Relaxed structures: Au2Ag3In5Sn2

In Au2Ag3In5Sn2, every Sn atom was replaced by Ga or Bi. Each began in the structure of Au2Ag3In5Sn2, and the atoms and the lattice relaxed within its symmetry.

Au2Ag3In5Sn2 (Cm), unstable to distortion according to a learned potential, relaxed in PBEsol (VASP):
{"group": "Cm", "cell": {"a": 10.296, "b": 4.587, "c": 11.627, "beta": 108.09}, "sites": [["Ag", "2a", 0.036, 0, 0.0278], ["Ag", "2a", 0.1744, 0.5, 0.6763], ["Ag", "2a", 0.2735, 0, 0.2852], ["Au", "2a", 0.1202, 0.5, 0.1799], ["Au", "2a", 0.3393, 0, 0.0662], ["In", "2a", 0.0491, 0, 0.5058], ["In", "2a", 0.2037, 0.5, 0.4262], ["In", "2a", 0.3224, 0, 0.823], ["In", "2a", 0.3776, 0, 0.5623], ["In", "2a", 0.4329, 0.5, 0.2316], ["Sn", "2a", 0.1785, 0.5, 0.9526], ["Sn", "2a", 0.4923, 0.5, 0.7631]]}

Au2Ag3In5Bi2 (Cm), held on the lattice of Au2Ag3In5Sn2, relaxed in PBEsol (VASP):
{"group": "Cm", "cell": {"a": 10.293, "b": 4.585, "c": 11.634, "beta": 108.11}, "sites": [["Ag", "2a", 0.0904, 0, 0.0395], ["Ag", "2a", 0.2131, 0.5, 0.7011], ["Ag", "2a", 0.3058, 0, 0.285], ["Au", "2a", 0.153, 0.5, 0.2166], ["Au", "2a", 0.3839, 0, 0.0724], ["Bi", "2a", 0.0261, 0, 0.7176], ["Bi", "2a", 0.2168, 0.5, 0.954], ["In", "2a", 0.0823, 0.5, 0.4453], ["In", "2a", 0.2794, 0, 0.564], ["In", "2a", 0.3823, 0.5, 0.4395], ["In", "2a", 0.3889, 0, 0.8392], ["In", "2a", 0.478, 0.5, 0.2258]]}
